Relaxed structures: Zn3SSeTe

Films of Zn3SSeTe with (010) faces were cut to different thicknesses. Each has the bulk's composition, and bare surfaces. Indices refer to the conventional cell of the ordered crystal (Cm). The in-plane lattice was held at the bulk's, and all atoms relaxed.

The (010) surface of Zn3SSeTe (Cm), 4.1 Å film, relaxed in PBE (Quantum ESPRESSO):
12
Lattice="12.2773 -0.0001 0 -0.0035 5.7631 0 0 0 15.0496" pbc="T T F"
Te 12.243 1.662 6.014
Se 4.157 1.651 6.348
S 8.152 1.654 6.593
Zn 2.111 2.734 7.078
Zn 10.124 2.683 7.182
Zn 6.177 2.583 7.341
Zn 0.036 5.465 7.708
Zn 3.984 5.565 7.867
Zn 8.248 5.615 7.971
S 2.012 4.535 8.457
Se 10.294 4.532 8.701
Te 6.102 4.543 9.036

The (010) surface of Zn3SSeTe (Cm), 6.1 Å film, relaxed in PBE (Quantum ESPRESSO):
18
Lattice="12.2773 -0.0001 0 -0.0035 5.7631 0 0 0 17.0992" pbc="T T F"
Te 0.014 1.461 6.208
Se 4.056 1.466 6.372
S 8.203 1.476 6.49
Zn 6.186 2.477 6.884
Zn 10.102 2.673 6.931
Zn 2.124 2.794 6.967
Zn 0.07 0.129 8.55
Zn 3.941 0.25 8.55
Zn 8.268 0.319 8.55
S 2.053 4.507 8.55
Te 6.13 4.495 8.55
Se 10.225 4.506 8.55
Zn 2.124 2.794 10.132
Zn 6.186 2.477 10.215
Zn 10.102 2.673 10.168
S 8.203 1.476 10.609
Se 4.056 1.466 10.727
Te 0.014 1.461 10.892

The (010) surface of Zn3SSeTe (Cm), 8.2 Å film, relaxed in PBE (Quantum ESPRESSO):
24
Lattice="12.2773 -0.0001 0 -0.0035 5.7631 0 0 0 19.1488" pbc="T T F"
Te 0.007 1.487 6.112
Se 4.068 1.459 6.347
S 8.199 1.461 6.511
Zn 6.185 2.441 6.975
Zn 10.107 2.623 7.013
Zn 2.121 2.72 7.05
Zn 0.063 5.756 8.309
Zn 3.944 0.152 8.425
Zn 8.268 0.26 8.501
Te 6.139 4.434 8.639
S 2.056 4.451 8.586
Se 10.211 4.451 8.608
Te 0.002 1.552 10.509
Se 4.075 1.57 10.54
S 8.197 1.569 10.563
Zn 2.127 3.142 10.648
Zn 10.08 3.034 10.724
Zn 6.203 2.875 10.84
Zn 3.966 5.505 12.136
Zn 8.258 5.602 12.099
Zn 0.044 5.322 12.174
S 2.058 4.342 12.638
Se 10.205 4.341 12.802
Te 6.144 4.369 13.037
